Relaxed structures: CeAgCd2

One point defect at a time was put into CeAgCd2: Ag-on-Cd antisite; Ce vacancy; B interstitial. The perfect cell has 32 atoms. Its lattice was held, and the atoms relaxed.

CeAgCd2 (Fm-3m), spin-polarized, relaxed in r2SCAN (doubtful):
{"group": "Fm-3m", "cell": {"a": 7.205}, "sites": [["Ag", "4b", 0, 0, 0.5], ["Cd", "8c", 0.25, 0.25, 0.25], ["Ce", "4a", 0, 0, 0]]}

A neutral Ag-on-Cd antisite in CeAgCd2 (Fm-3m), 32-atom cell, spin-polarized, relaxed in PBEsol:
{"group": "F-43m", "cell": {"a": 14.14}, "sites": [["Ag", "4a", 0, 0, 0], ["Ag", "16e", 0.1249, 0.1249, 0.8751], ["Ag", "16e", 0.125, 0.125, 0.375], ["Cd", "4b", 0, 0, 0.5], ["Cd", "4c", 0.25, 0.25, 0.25], ["Cd", "4d", 0.25, 0.25, 0.75], ["Cd", "24f", 0, 0, 0.2511], ["Cd", "24g", 0.0016, 0.25, 0.25], ["Ce", "16e", 0.1226, 0.1226, 0.1226], ["Ce", "16e", 0.1255, 0.1255, 0.6255]]}

A neutral Ce vacancy in CeAgCd2 (Fm-3m), 32-atom cell, spin-polarized, relaxed in PBEsol:
{"group": "Fm-3m", "cell": {"a": 14.14}, "sites": [["Ag", "8c", 0.25, 0.25, 0.25], ["Ag", "24e", 0, 0, 0.2567], ["Cd", "32f", 0.1083, 0.1083, 0.1083], ["Cd", "32f", 0.1256, 0.1256, 0.3744], ["Ce", "4b", 0, 0, 0.5], ["Ce", "24d", 0, 0.25, 0.25]]}

A neutral Ce vacancy in CeAgCd2 (Fm-3m), 32-atom cell, spin-polarized, relaxed in r2SCAN (doubtful):
{"group": "Fm-3m", "cell": {"a": 14.411}, "sites": [["Ag", "8c", 0.25, 0.25, 0.25], ["Ag", "24e", 0, 0, 0.2547], ["Cd", "32f", 0.1076, 0.1076, 0.1076], ["Cd", "32f", 0.1253, 0.1253, 0.3747], ["Ce", "4b", 0, 0, 0.5], ["Ce", "24d", 0, 0.25, 0.25]]}
